Relaxed structures: GaF3

One point defect at a time was put into GaF3: F vacancy; F interstitial; Ga interstitial. The perfect cell has 32 atoms. Its lattice was held, and the atoms relaxed.

A neutral F vacancy in GaF3 (R-3c), 32-atom cell, spin-polarized, relaxed in PBEsol (GPAW):
{"group": "C2", "cell": {"a": 10.554, "b": 9.926, "c": 7.244, "beta": 94.83}, "sites": [["F", "2a", 0, 0.9329, 0], ["F", "2b", 0, 0.0632, 0.5], ["F", "2b", 0, 0.5719, 0.5], ["F", "4c", 0.0903, 0.342, 0.6901], ["F", "4c", 0.0908, 0.1571, 0.1849], ["F", "4c", 0.0922, 0.8398, 0.6867], ["F", "4c", 0.0935, 0.658, 0.175], ["F", "4c", 0.1567, 0.4083, 0.3103], ["F", "4c", 0.1578, 0.0908, 0.8148], ["F", "4c", 0.1582, 0.9071, 0.3152], ["F", "4c", 0.1601, 0.5914, 0.822], ["F", "4c", 0.2431, 0.3175, 0.9999], ["F", "4c", 0.2499, 0.6849, 0.4994], ["Ga", "4c", 0.0002, 0.9983, 0.7501], ["Ga", "4c", 0.0007, 0.5043, 0.7472], ["Ga", "4c", 0.2489, 0.2492, 0.2495], ["Ga", "4c", 0.2491, 0.2498, 0.7514]]}

A neutral F interstitial in GaF3 (R-3c), 32-atom cell, spin-polarized, relaxed in PBEsol (GPAW):
33
Lattice="4.9631 2.8655 -4.4315 4.9631 -2.8655 4.4315 0 -5.7309 -4.4315" pbc="T T T"
Ga 2.608 -4.284 -6.605
Ga 7.442 -4.296 -6.646
Ga 4.949 -0.024 -6.647
F 6.691 -2.893 -5.587
F 4.107 -4.384 -5.465
F 4.039 -1.282 -5.526
Ga 4.947 -5.736 -4.406
Ga 7.353 -1.545 -4.446
Ga 2.494 -1.442 -4.405
F 5.785 -1.692 -3.36
F 5.926 1.595 -3.388
F 3.377 -5.868 -3.31
F 8.483 -5.865 -3.26
F 0.674 -4.296 -3.335
F 8.332 -2.758 -3.315
F 3.368 -2.741 -3.285
F 3.17 -0.007 -3.306
F 5.566 -4.343 -3.233
Ga 4.915 -2.893 -2.153
F 4.291 -1.352 -1.176
F 1.583 0.191 -1.152
F 6.832 -5.736 -1.105
F 1.535 -3.063 -1.083
F 6.496 -3.039 -1.068
F 9.295 -1.424 -1.121
F 6.485 0.212 -1.094
F 3.973 -7.267 -1.013
F 3.99 -4.15 -1.037
F 6.192 -1.121 0.97
F 5.918 -4.538 1.121
F 4.674 -2.383 1.121
F 2.822 -3.067 1.273
Ga 4.995 -2.846 4.396

A neutral Ga interstitial in GaF3 (R-3c), 32-atom cell, relaxed in PBEsol (GPAW):
{"group": "R3", "cell": {"a": 9.926, "c": 13.294}, "sites": [["F", "9b", 0, 0.8374, 0.7479], ["F", "9b", 0.0001, 0.6793, 0.2479], ["F", "9b", 0.0067, 0.1578, 0.9196], ["F", "9b", 0.0207, 0.8498, 0.4064], ["F", "9b", 0.0221, 0.3554, 0.4147], ["F", "9b", 0.114, 0.4472, 0.9147], ["F", "9b", 0.1579, 0.0067, 0.5762], ["F", "9b", 0.171, 0.1502, 0.0894], ["Ga", "3a", 0, 0, 0.0053], ["Ga", "3a", 0, 0, 0.2479], ["Ga", "3a", 0, 0, 0.4905], ["Ga", "9b", 0.0196, 0.5108, 0.4988], ["Ga", "9b", 0.1755, 0.8225, 0.3304]]}
